Tetragonal GdTl9Se2Te4 from first principles

The starting structure is that of CeTl9Te6 (I4/m), with Ce replaced by Gd, and the Te on one of its sites replaced by Se.

VASP relaxed the atoms and the lattice in PBE+U, with PBE PAW potentials (Se, Te, Gd, Tl_d), a 520 eV cutoff, Gaussian smearing of 0.05 eV, U = 6 eV on Gd f and 4×4×4 k-points along the computed cell's own vectors. The spins are collinear and spin–orbit coupling is left out, so no moment has an orbital part. An atom's moment is the part within a sphere round it, so the atoms' moments needn't add up to the cell's.

Computing times, on virtual CPUs of a shared Intel Xeon server
Method | k-points | Work | Runs | Total CPU time
PBE+U (VASP) | 4×4×4 | 1 cell of 16 atoms, relaxed | 4 | 4.2 h
A total includes any relaxation, mostly from another method's geometry, and further runs for band edges, spin states, other properties or references, whose cells and meshes can differ.

The PBE+U formation energy is against the pure elements, each relaxed by the same method. It includes the fitted corrections of Wang et al. (2021) that the Materials Project uses: −0.472 eV for each Se and −0.422 eV for each Te. In a test on known compounds, such values lay typically 0.05 eV per atom from measured enthalpies, and over 0.18 in one case of ten. It doesn't show whether the crystal is stable against other compounds.

Property | Method and value
Net spin moment of the 16-atom cell | PBE+U gives 7.00 μB
Formation energy | PBE+U gives −0.675 eV/atom
Volume | PBE+U gives 34.14 Å³ per atom

In PBE+U the state given has parallel spins, and a gap at the computed k-points. Its spins started with sizes of 7 μB on Gd. The crystal was relaxed from a start with parallel spins. No other order was tried, so the true one is left open. The relaxation kept the symmetry of the atoms and their starting spins. Any distortions of under 0.02 Å were then averaged out.

The crystal is tetragonal (I4/m). Its 16-atom cell in fractional coordinates:
a, b, c = 9.236, 9.236, 9.236 Å; α, β, γ = 121.24°, 121.24°, 87.86°
Se 0.2165 0.2165 0
Se 0.7835 0.7835 0
Te 0.8496 0.6754 0.525
Te 0.1504 0.3246 0.475
Te 0.6754 0.1504 0.8258
Te 0.3246 0.8496 0.1742
Gd 0 0 0
Tl 0.5 0.5 0
Tl 0.8373 0.0384 0.5493
Tl 0.4891 0.288 0.4507
Tl 0.0384 0.4891 0.2011
Tl 0.288 0.8373 0.7989
Tl 0.1627 0.9616 0.4507
Tl 0.5109 0.712 0.5493
Tl 0.9616 0.5109 0.7989
Tl 0.712 0.1627 0.2011

Spin moments in μB, in the same order of atoms:
PBE+U: −0.02 −0.02 −0.01 −0.01 −0.01 −0.01 6.88 0.00 0.00 0.00 0.00 0.00 0.00 0.00 0.00 0.00